Relaxed structures: NiCu2Sn4

Films of NiCu2Sn4 were cut with (001) or (010) faces. Each has the bulk's composition, and bare surfaces. Indices refer to the conventional cell of the ordered crystal (C2/m). The in-plane lattice was held at the bulk's, and all atoms relaxed.

NiCu2Sn4 (C2/m), relaxed in LDA (CP2K):
{"group": "C2/m", "cell": {"a": 12.171, "b": 4.076, "c": 5.299, "beta": 105.61}, "sites": [["Cu", "4i", 0.2138, 0, 0.3477], ["Ni", "2a", 0, 0, 0], ["Sn", "4i", 0.0608, 0.5, 0.3014], ["Sn", "4i", 0.1709, 0, 0.8227]]}

The (001) surface of NiCu2Sn4 (C2/m), 10.3 Å film, relaxed in LDA (CP2K):
14
Lattice="6.4179 0.0012 0 -1.2946 3.8642 0 0 0 21.7136" pbc="T T F"
Sn 1.032 2.495 6.697
Cu 3.329 1.115 6.855
Sn 4.253 3.574 7.258
Ni 1.34 0.449 8.31
Sn 3.552 1.19 9.354
Sn 0.415 2.288 9.792
Cu 4.472 3.647 9.973
Cu 4.721 1.582 11.741
Sn 2.36 2.94 11.921
Sn 0.518 0.173 12.359
Ni 2.73 0.915 13.404
Sn 4.94 1.655 14.456
Cu 0.741 0.248 14.858
Sn 1.743 2.733 15.017

The (010) surface of NiCu2Sn4 (C2/m), 10.3 Å film, relaxed in LDA (CP2K):
35
Lattice="11.8966 -0.0106 0 -0.898 5.2232 0 0 0 21.2323" pbc="T T F"
Sn 3.828 0.787 6.488
Sn 10.804 1.197 6.492
Sn 0.195 4.015 6.492
Sn 7.171 4.425 6.488
Cu 8.05 1.864 6.741
Cu 2.948 3.349 6.741
Ni 5.499 2.606 6.763
Sn 1.652 1.839 8.445
Sn 9.346 3.373 8.445
Ni 0 0 8.572
Cu 9.255 0.624 8.653
Sn 6.422 1.306 8.653
Sn 4.576 3.907 8.653
Cu 1.744 4.589 8.653
Sn 3.706 0.861 10.616
Sn 10.985 1.253 10.616
Cu 8.205 1.877 10.616
Ni 5.499 2.606 10.616
Cu 2.793 3.336 10.616
Sn 0.013 3.96 10.616
Sn 7.293 4.352 10.616
Cu 9.255 0.624 12.579
Sn 6.422 1.306 12.579
Sn 4.576 3.907 12.579
Cu 1.744 4.589 12.579
Ni 0 0 12.66
Sn 1.652 1.839 12.787
Sn 9.346 3.373 12.787
Cu 8.05 1.864 14.492
Ni 5.499 2.606 14.469
Cu 2.948 3.349 14.492
Sn 3.828 0.787 14.744
Sn 10.804 1.197 14.741
Sn 0.195 4.015 14.741
Sn 7.171 4.425 14.744
